Relaxed structures: MgZnO2

A uniaxial stress strained MgZnO2 along [100]. Positive strain is tensile. Indices refer to the conventional cell of the ordered crystal (Pmc21). On the hexagonal axes of the simpler crystal in which Mg and Zn aren't told apart, [100] is of the type <11-20>. The atoms and the rest of the lattice relaxed, so that the only stress is the imposed one.

MgZnO2 (Pmc21), -2% uniaxial strain along [100], relaxed in PBEsol:
{"group": "Pmc2_1", "cell": {"a": 3.205, "b": 5.654, "c": 5.192}, "sites": [["Mg", "2b", 0.5, 0.1704, 0.4996], ["O", "2a", 0, 0.3364, 0.3808], ["O", "2b", 0.5, 0.1612, 0.8808], ["Zn", "2a", 0, 0.334, 0.9995]]}

MgZnO2 (Pmc21), -1% uniaxial strain along [100], relaxed in PBEsol:
{"group": "Pmc2_1", "cell": {"a": 3.237, "b": 5.632, "c": 5.175}, "sites": [["Mg", "2b", 0.5, 0.1712, 0.4988], ["O", "2a", 0, 0.335, 0.3815], ["O", "2b", 0.5, 0.1627, 0.8816], ["Zn", "2a", 0, 0.3332, 0.9987]]}

MgZnO2 (Pmc21), +1% uniaxial strain along [100], relaxed in PBEsol:
{"group": "Pmc2_1", "cell": {"a": 3.303, "b": 5.585, "c": 5.142}, "sites": [["Mg", "2b", 0.5, 0.1727, 0.4973], ["O", "2a", 0, 0.3322, 0.383], ["O", "2b", 0.5, 0.1657, 0.8833], ["Zn", "2a", 0, 0.3315, 0.9971]]}

MgZnO2 (Pmc21), +2% uniaxial strain along [100], relaxed in PBEsol:
{"group": "Pmc2_1", "cell": {"a": 3.336, "b": 5.562, "c": 5.123}, "sites": [["Mg", "2b", 0.5, 0.1735, 0.4964], ["O", "2a", 0, 0.3307, 0.3838], ["O", "2b", 0.5, 0.1673, 0.8842], ["Zn", "2a", 0, 0.3307, 0.9962]]}

MgZnO2 (Pmc21), +2% uniaxial strain along [100], other dimensions held, relaxed in PBEsol:
{"group": "Pmc2_1", "cell": {"a": 3.336, "b": 5.609, "c": 5.158}, "sites": [["Mg", "2b", 0.5, 0.1729, 0.4968], ["O", "2a", 0, 0.3317, 0.3832], ["O", "2b", 0.5, 0.1666, 0.8839], ["Zn", "2a", 0, 0.3315, 0.9967]]}
